Crystal record: Hf2TaCo4Ge2Si2 (Imm2)

Hf2TaCo4Ge2Si2 was built from Zr3Co4Ge2Si2 (Immm) by replacing Zr by Ta, then replacing 66.7% of the Ta by Hf in an ordered pattern.

Structure relaxed by r2SCAN in our DFT code. Also run on that structure: the hybrid HSE06 (our DFT code). Relaxed separately: PBEsol (our DFT code) and the machine-learned potential PET-OMat-S.

Computing times, on virtual CPUs of a shared AMD EPYC server
Method | k-points | One run
r2SCAN (our DFT code) | 9×9×9 | 5.5 min on 1 CPU
r2SCAN (VASP) | 9×9×9 | not given
PBEsol (our DFT code) | 9×9×9 | 4.4 min on 1 CPU
r2SCAN+rVV10 (our DFT code) | 9×9×9 | 96 s on 2 CPUs
HSE06 (our DFT code) | 9×9×9 | 2.7 min on 16 CPUs
PET-OMat-S | n/a | under 1 s on 1 CPU
One run is the wall time to compute the 11-atom cell from scratch, at fixed geometry with those k-points, plus any analysis of its bands, orbitals and charges, which differs between methods.

The properties listed below are for a state with no moment on Co. HSE06 tends to make a metal's bands too wide and its moments too large, so a GGA is often nearer to measurement. The density of states is a broadened average over interpolated bands, and can be 20% or more from the value at the Fermi level itself.

Method | Formation energy (eV/atom) | Volume per atom (Å³) | Bulk modulus (GPa) | Density of states within 0.4 eV of E_F (states/eV per atom)
r2SCAN | −0.602 | 13.72 | n/a | 0.55
HSE06 | n/a | n/a | n/a | 0.35
PBEsol | −0.732 | 13.57 | n/a | 0.61
PET-OMat-S | −0.662 | 14.01 | 182 | n/a

It has no band gap in r2SCAN, and the states at the Fermi level are mainly Co d. It has none in HSE06 either.

At 0 K, PET-OMat-S finds no imaginary vibration in a supercell of 44 atoms. Its r2SCAN energy of mixing from Ta3Co4Ge2Si2 and Hf3Co4Ge2Si2 in the Immm structure is −14 meV/atom.

data_Hf2TaCo4Ge2Si2
_symmetry_space_group_name_H-M 'Imm2'
_symmetry_Int_Tables_number 44
_cell_length_a 3.726
_cell_length_b 6.449
_cell_length_c 12.562
_cell_angle_alpha 90
_cell_angle_beta 90
_cell_angle_gamma 90
loop_
_atom_site_label
_atom_site_fract_x
_atom_site_fract_y
_atom_site_fract_z
Si1 0 0 0.7837
Si2 0 0 0.2148
Co1 0 0.2975 0.6793
Co2 0 0.3003 0.3195
Ge1 0 0.1986 0.5013
Hf1 0 0 0.9998
Ta1 0 0.5 0.1313
Hf2 0.5 0 0.3702